Relaxed structures: Cu2Co3Ni3

Hydrostatic pressure was applied to Cu2Co3Ni3. The atoms and the lattice relaxed at each pressure.

Cu2Co3Ni3 (R-3m), at 5 GPa, spin-polarized, relaxed in PBE (VASP):
{"group": "R-3m", "cell": {"a": 3.961, "c": 19.347}, "sites": [["Co", "3a", 0, 0, 0], ["Co", "6c", 0, 0, 0.1256], ["Cu", "6c", 0, 0, 0.2512], ["Ni", "3b", 0, 0, 0.5], ["Ni", "6c", 0, 0, 0.3756]]}

Cu2Co3Ni3 (R-3m), at 10 GPa, spin-polarized, relaxed in PBE (VASP):
{"group": "R-3m", "cell": {"a": 3.931, "c": 19.194}, "sites": [["Co", "3a", 0, 0, 0], ["Co", "6c", 0, 0, 0.1256], ["Cu", "6c", 0, 0, 0.2512], ["Ni", "3b", 0, 0, 0.5], ["Ni", "6c", 0, 0, 0.3756]]}

Cu2Co3Ni3 (R-3m), at 20 GPa, spin-polarized, relaxed in PBE (VASP):
{"group": "R-3m", "cell": {"a": 3.879, "c": 18.933}, "sites": [["Co", "3a", 0, 0, 0], ["Co", "6c", 0, 0, 0.1255], ["Cu", "6c", 0, 0, 0.2512], ["Ni", "3b", 0, 0, 0.5], ["Ni", "6c", 0, 0, 0.3756]]}
